Trigonal NbSn4S8Se2 from first principles

This crystal was modelled from HfSn4S8Se2 (P3m1; itself made from SnS2 by substitution) by replacing Hf by Zr, then replacing Zr by Nb.

Structure relaxed by rev-vdW-DF2 in the program VASP. Also run on that structure: r2SCAN (VASP).

Computing times, on virtual CPUs of a shared server
Method | k-points | One run
rev-vdW-DF2 (VASP) | 9×9×1 | 4.1 min on 8 CPUs
r2SCAN (VASP) | 9×9×1 | 18 min on 2 CPUs
One run is the wall time to compute the 15-atom cell from scratch, at fixed geometry with those k-points, plus any analysis of its bands, orbitals and charges, which differs between methods.

The density of states is a broadened average over interpolated bands, and can be 20% or more from the value at the Fermi level itself. The formation energy's elemental references include the S8 molecule.

Trigonal, P3m1 (No. 156), with a = 3.657 Å, c = 29.589 Å
S 1b (1/3, 2/3, 0.0566), 1c (2/3, 1/3, 0.1505), 1b (1/3, 2/3, 0.2460), 1b (1/3, 2/3, 0.4499), 1c (2/3, 1/3, 0.5481), 1b (1/3, 2/3, 0.6490), 1c (2/3, 1/3, 0.7473), 1c (2/3, 1/3, 0.9555)
Se 1c (2/3, 1/3, 0.3431), 1b (1/3, 2/3, 0.8540)
Sn 1a (0, 0, 0.0061), 1a (0, 0, 0.3992), 1a (0, 0, 0.5985), 1a (0, 0, 0.7980)
Nb 1a (0, 0, 0.1982)

Property | rev-vdW-DF2 | r2SCAN
Formation energy (eV/atom) | −0.570 | n/a
Volume per atom (Å³) | 22.85 | n/a
Density of states within 0.4 eV of E_F (states/eV per atom) | 0.20 | 0.16

It has no band gap in rev-vdW-DF2, and the states at the Fermi level are mainly Nb d.